Crystal record: Pd4Cd4Bi (Immm)

This crystal was derived from Pd4Au4Bi (I4/mmm) by replacing Au by Cd.

Method
We optimised the atoms and lattice with plane-wave r2SCAN in our DFT code, keeping the symmetry. We then ran the hybrid HISS (our DFT code) on the result. For comparison we relaxed it with PBEsol (our DFT code) and the machine-learned potential PET-OMat-S.

Computing times, on virtual CPUs of a shared AMD EPYC server
Method | k-points | One run
r2SCAN (our DFT code) | 9×9×9 | 2.1 min on 2 CPUs
r2SCAN (VASP) | 9×9×9 | not given
PBEsol (our DFT code) | 9×9×9 | 2.1 min on 2 CPUs
HSE06 (our DFT code) | 9×9×9 | 91 s on 16 CPUs
HISS (our DFT code) | 9×9×9 | 82 s on 16 CPUs
PET-OMat-S | n/a | under 1 s on 1 CPU
One run is the wall time to compute the 9-atom cell from scratch, at fixed geometry with those k-points, plus any analysis of its bands, orbitals and charges, which differs between methods.

To within 0.02 Å, the relaxed crystal has the higher symmetry I4/mmm. In a test of crystals so near a higher symmetry, about one in twenty had stopped over 1 meV per atom short of its minimum. HISS tends to make a metal's bands too wide and its moments too large, so a GGA is often nearer to measurement. HISS is a doubly range-separated hybrid on PBE, with exact exchange only at middle range. The density of states is a broadened average over interpolated bands, and can be 20% or more from the value at the Fermi level itself.

Properties
Property | Method and value
Formation energy (eV/atom) | r2SCAN gives −0.256, PBEsol gives −0.246, PET-OMat-S gives −0.244
Volume per atom (Å³) | r2SCAN gives 18.36, PBEsol gives 17.84, PET-OMat-S gives 19.00
Bulk modulus (GPa) | PBEsol gives 112
Density of states at E_F (states/eV per atom) | r2SCAN gives 0.38, PBEsol gives 0.40, HISS gives 0.30
Shear modulus (GPa) | PBEsol gives 22
Debye temperature from elasticity (K) | PBEsol gives 183
Highest phonon at Γ (cm⁻¹) | PBEsol gives 154, PET-OMat-S gives 139

It has no band gap in r2SCAN. It has none in HSE06 or HISS either.

Stability
At 0 K, PBEsol finds no imaginary vibration at the zone centre, though PET-OMat-S finds a vibration that is very soft or unstable.

Structure
data_Pd4Cd4Bi
_symmetry_space_group_name_H-M 'Immm'
_symmetry_Int_Tables_number 71
_cell_length_a 3.818
_cell_length_b 9.304
_cell_length_c 9.305
_cell_angle_alpha 90
_cell_angle_beta 90
_cell_angle_gamma 90
loop_
_atom_site_label
_atom_site_fract_x
_atom_site_fract_y
_atom_site_fract_z
Pd1 0 0.3283 0.3284
Cd1 0 0.3268 0
Cd2 0 0 0.3268
Bi1 0 0 0